Relaxed structures: HfVTe4

In HfVTe4, one V atom in 4 was replaced by Fe, Nb or Bi. All runs used one cell of 24 atoms, in which the atoms and the lattice relaxed.

HfVTe4 (P2/m), spin-polarized, relaxed in rev-vdW-DF2 (VASP):
{"group": "P2/m", "cell": {"a": 6.564, "b": 3.795, "c": 6.594, "beta": 90.26}, "sites": [["Hf", "1f", 0, 0.5, 0.5], ["Te", "2m", 0.2719, 0, 0.6776], ["Te", "2n", 0.2586, 0.5, 0.1547], ["V", "1a", 0, 0, 0]]}

Fe substituting for V in HfVTe4 (P2/m), 1 in 4, spin-polarized, relaxed in rev-vdW-DF2 (VASP):
{"group": "C2/m", "cell": {"a": 13.099, "b": 15.196, "c": 9.236, "beta": 134.82}, "sites": [["Fe", "2a", 0, 0, 0], ["Hf", "8j", 0.2499, 0.1249, 0.4989], ["Te", "4i", 0.2009, 0, 0.6747], ["Te", "4i", 0.2118, 0.5, 0.6894], ["Te", "8j", 0.0499, 0.1251, 0.8551], ["Te", "8j", 0.054, 0.3769, 0.8426], ["Te", "8j", 0.2015, 0.2481, 0.677], ["V", "2b", 0, 0.5, 0], ["V", "4g", 0, 0.2595, 0]]}

Nb substituting for V in HfVTe4 (P2/m), 1 in 4, spin-polarized, relaxed in rev-vdW-DF2 (VASP):
{"group": "C2/m", "cell": {"a": 13.18, "b": 15.207, "c": 9.304, "beta": 134.81}, "sites": [["Hf", "8j", 0.2489, 0.3748, 0.0009], ["Nb", "2a", 0, 0, 0], ["Te", "4i", 0.1982, 0.5, 0.7251], ["Te", "4i", 0.2035, 0, 0.7285], ["Te", "8j", 0.0512, 0.3748, 0.2574], ["Te", "8j", 0.0528, 0.1271, 0.2649], ["Te", "8j", 0.2037, 0.2506, 0.7298], ["V", "2b", 0, 0.5, 0], ["V", "4g", 0, 0.2478, 0]]}

Bi substituting for V in HfVTe4 (P2/m), 1 in 4, spin-polarized, relaxed in rev-vdW-DF2 (VASP):
{"group": "C2/m", "cell": {"a": 13.089, "b": 15.675, "c": 9.363, "beta": 133.86}, "sites": [["Bi", "2a", 0, 0, 0], ["Hf", "8j", 0.2467, 0.3749, 0.4899], ["Te", "4i", 0.1785, 0.5, 0.6361], ["Te", "4i", 0.2041, 0, 0.6794], ["Te", "8j", 0.0433, 0.1433, 0.8231], ["Te", "8j", 0.0554, 0.3785, 0.8509], ["Te", "8j", 0.2097, 0.2531, 0.6829], ["V", "2b", 0, 0.5, 0], ["V", "4g", 0, 0.2615, 0]]}
